Relaxed structures: SrCaTi2O6

In SrCaTi2O6, every Ti atom was replaced by Zr or Pb. Each began in the structure of SrCaTi2O6, and the atoms and the lattice relaxed within its symmetry.

SrCaTi2O6 (Pmc21), relaxed in r2SCAN+rVV10:
{"group": "Pmc2_1", "cell": {"a": 7.696, "b": 5.457, "c": 5.476}, "sites": [["Ca", "2b", 0.5, 0.2451, 0.0466], ["O", "2a", 0, 0.2041, 0.5098], ["O", "2b", 0.5, 0.3177, 0.4898], ["O", "4c", 0.2282, 0.4734, 0.2288], ["O", "4c", 0.2874, 0.0289, 0.7838], ["Sr", "2a", 0, 0.2519, 0.9976], ["Ti", "4c", 0.2549, 0.2536, 0.5207]]}

SrCaTi2O6 (Pmc21), relaxed in HSE06:
{"group": "Pmc2_1", "cell": {"a": 7.693, "b": 5.462, "c": 5.488}, "sites": [["Ca", "2b", 0.5, 0.2453, 0.0476], ["O", "2a", 0, 0.2066, 0.5088], ["O", "2b", 0.5, 0.3136, 0.4889], ["O", "4c", 0.2296, 0.4754, 0.2283], ["O", "4c", 0.2852, 0.0279, 0.7797], ["Sr", "2a", 0, 0.2507, 0.0014], ["Ti", "4c", 0.2548, 0.2541, 0.5237]]}

SrCaZr2O6 (Pmc21), relaxed in r2SCAN:
{"group": "Pmc2_1", "cell": {"a": 8.117, "b": 5.685, "c": 5.809}, "sites": [["Ca", "2b", 0.5, 0.2419, 0.0588], ["O", "2a", 0, 0.172, 0.5312], ["O", "2b", 0.5, 0.3537, 0.4712], ["O", "4c", 0.2096, 0.4553, 0.2181], ["O", "4c", 0.3057, 0.0471, 0.8077], ["Sr", "2a", 0, 0.2612, 0.9728], ["Zr", "4c", 0.2552, 0.2512, 0.5124]]}

SrCaZr2O6 (Pmc21), relaxed in PBEsol:
{"group": "Pmc2_1", "cell": {"a": 8.073, "b": 5.653, "c": 5.784}, "sites": [["Ca", "2b", 0.5, 0.2414, 0.0594], ["O", "2a", 0, 0.1696, 0.5323], ["O", "2b", 0.5, 0.3558, 0.4699], ["O", "4c", 0.2079, 0.4552, 0.2181], ["O", "4c", 0.3068, 0.0478, 0.8085], ["Sr", "2a", 0, 0.262, 0.9712], ["Zr", "4c", 0.2551, 0.2509, 0.5123]]}

SrCaZr2O6 (Pmc21), relaxed in r2SCAN+rVV10:
{"group": "Pmc2_1", "cell": {"a": 8.095, "b": 5.669, "c": 5.795}, "sites": [["Ca", "2b", 0.5, 0.2419, 0.0593], ["O", "2a", 0, 0.1714, 0.5311], ["O", "2b", 0.5, 0.3547, 0.4706], ["O", "4c", 0.2093, 0.4546, 0.2175], ["O", "4c", 0.3061, 0.048, 0.8085], ["Sr", "2a", 0, 0.2613, 0.9723], ["Zr", "4c", 0.2552, 0.2511, 0.5125]]}

SrCaZr2O6 (Pmc21), relaxed in HSE06:
{"group": "Pmc2_1", "cell": {"a": 8.104, "b": 5.676, "c": 5.796}, "sites": [["Ca", "2b", 0.5, 0.2421, 0.0571], ["O", "2a", 0, 0.1727, 0.5314], ["O", "2b", 0.5, 0.3513, 0.4726], ["O", "4c", 0.21, 0.4563, 0.2189], ["O", "4c", 0.3044, 0.0459, 0.8065], ["Sr", "2a", 0, 0.2609, 0.974], ["Zr", "4c", 0.2549, 0.2511, 0.5122]]}

SrCaPb2O6 (Pmc21), relaxed in PBEsol:
{"group": "Pmc2_1", "cell": {"a": 8.257, "b": 5.752, "c": 5.967}, "sites": [["Ca", "2b", 0.5, 0.235, 0.0716], ["O", "2a", 0, 0.1471, 0.5504], ["O", "2b", 0.5, 0.3787, 0.4491], ["O", "4c", 0.1964, 0.4439, 0.2115], ["O", "4c", 0.3187, 0.0561, 0.816], ["Pb", "4c", 0.2555, 0.2512, 0.5139], ["Sr", "2a", 0, 0.2672, 0.9565]]}

SrCaPb2O6 (Pmc21), relaxed in r2SCAN+rVV10:
{"group": "Pmc2_1", "cell": {"a": 8.237, "b": 5.739, "c": 5.954}, "sites": [["Ca", "2b", 0.5, 0.2361, 0.0718], ["O", "2a", 0, 0.1519, 0.5461], ["O", "2b", 0.5, 0.3753, 0.4528], ["O", "4c", 0.1996, 0.4435, 0.2111], ["O", "4c", 0.3164, 0.0562, 0.8159], ["Pb", "4c", 0.2556, 0.2512, 0.514], ["Sr", "2a", 0, 0.2662, 0.9576]]}

SrCaPb2O6 (Pmc21), relaxed in HSE06:
{"group": "Pmc2_1", "cell": {"a": 8.244, "b": 5.746, "c": 5.935}, "sites": [["Ca", "2b", 0.5, 0.2376, 0.0684], ["O", "2a", 0, 0.154, 0.5458], ["O", "2b", 0.5, 0.3698, 0.4558], ["O", "4c", 0.2005, 0.4463, 0.2125], ["O", "4c", 0.3142, 0.0541, 0.8141], ["Pb", "4c", 0.2551, 0.2509, 0.5134], ["Sr", "2a", 0, 0.2656, 0.9604]]}

SrCaPb2O6 (Pmc21), held on the lattice of SrCaTi2O6, relaxed in r2SCAN:
{"group": "Pmc2_1", "cell": {"a": 7.711, "b": 5.474, "c": 5.499}, "sites": [["Ca", "2b", 0.5, 0.2302, 0.0826], ["O", "2a", 0, 0.1494, 0.5285], ["O", "2b", 0.5, 0.3965, 0.4512], ["O", "4c", 0.1992, 0.4321, 0.2032], ["O", "4c", 0.3198, 0.0602, 0.8254], ["Pb", "4c", 0.258, 0.2537, 0.5195], ["Sr", "2a", 0, 0.262, 0.9519]]}

SrCaPb2O6 (Pmc21), held on the lattice of SrCaTi2O6, relaxed in PBEsol:
{"group": "Pmc2_1", "cell": {"a": 7.68, "b": 5.445, "c": 5.474}, "sites": [["Ca", "2b", 0.5, 0.2268, 0.0863], ["O", "2a", 0, 0.1473, 0.5281], ["O", "2b", 0.5, 0.4042, 0.4467], ["O", "4c", 0.1973, 0.4281, 0.2013], ["O", "4c", 0.3214, 0.0611, 0.8277], ["Pb", "4c", 0.2588, 0.2552, 0.5213], ["Sr", "2a", 0, 0.2617, 0.9484]]}

SrCaPb2O6 (Pmc21), held on the lattice of SrCaTi2O6, relaxed in r2SCAN+rVV10:
{"group": "Pmc2_1", "cell": {"a": 7.698, "b": 5.457, "c": 5.476}, "sites": [["Ca", "2b", 0.5, 0.2293, 0.0841], ["O", "2a", 0, 0.1502, 0.5262], ["O", "2b", 0.5, 0.3981, 0.4514], ["O", "4c", 0.1994, 0.4305, 0.2022], ["O", "4c", 0.32, 0.0606, 0.8264], ["Pb", "4c", 0.2582, 0.2541, 0.5203], ["Sr", "2a", 0, 0.2617, 0.951]]}

SrCaPb2O6 (Pmc21), held on the lattice of SrCaTi2O6, relaxed in HSE06:
{"group": "Pmc2_1", "cell": {"a": 7.691, "b": 5.462, "c": 5.488}, "sites": [["Ca", "2b", 0.5, 0.2324, 0.0797], ["O", "2a", 0, 0.1485, 0.5315], ["O", "2b", 0.5, 0.3916, 0.4528], ["O", "4c", 0.1991, 0.4348, 0.2044], ["O", "4c", 0.3189, 0.0597, 0.8237], ["Pb", "4c", 0.2572, 0.2527, 0.5182], ["Sr", "2a", 0, 0.2627, 0.9536]]}
